Orthorhombic Ga2InB3AsSb5 from first principles

Ga2InB3AsSb5 was built from Ga2Al4AsSb5 (Pmm2; itself made from AlSb by substitution) by replacing Al by B, then replacing 25% of the B by In in an ordered pattern.

The geometry is from r2SCAN (VASP, 520 eV cutoff) under symmetry constraints. Values from PBEsol (VASP) and the machine-learned potential PET-OMAD-S follow a separate relaxation.

Computing times, on virtual CPUs of a shared Intel Xeon server
Method | k-points | One run
r2SCAN (VASP) | 8×3×6 | 3.3 min on 8 CPUs
PBEsol (VASP) | 8×3×6 | 3.4 min on 2 CPUs
HSE06 (VASP) | 5×2×3 | 11 min on 16 CPUs
PET-OMAD-S | n/a | under 1 s on 1 CPU
One run is the wall time to compute the 12-atom cell from scratch, at fixed geometry with those k-points, plus any analysis of its bands, orbitals and charges, which differs between methods.

The density of states is a broadened average over interpolated bands, and can be 20% or more from the value at the Fermi level itself.

data_Ga2InB3AsSb5
_symmetry_space_group_name_H-M 'Pmm2'
_symmetry_Int_Tables_number 25
_cell_length_a 3.972
_cell_length_b 12
_cell_length_c 5.842
_cell_angle_alpha 90
_cell_angle_beta 90
_cell_angle_gamma 90
loop_
_atom_site_label
_atom_site_fract_x
_atom_site_fract_y
_atom_site_fract_z
In1 0 0 0.9943
B1 0.5 0.1747 0.4979
B2 0.5 0.5 0.5181
Ga1 0 0.3487 0.9913
As1 0 0.5 0.7146
Sb1 0 0.1808 0.712
Sb2 0.5 0.3406 0.2794
Sb3 0.5 0 0.3118

Formation energy (eV/atom): r2SCAN gives 0.225, PBEsol gives 0.300, PET-OMAD-S gives 0.271
Volume per atom (Å³): r2SCAN gives 23.21, PBEsol gives 22.80, PET-OMAD-S gives 22.64
Bulk modulus (GPa): PET-OMAD-S gives 69
Density of states within 0.4 eV of E_F (states/eV per atom): r2SCAN gives 0.07, PBEsol gives 0.11

It has no band gap in r2SCAN.

At 0 K, PET-OMAD-S finds no imaginary vibration in a supercell of 48 atoms. In r2SCAN it is unstable against its elements.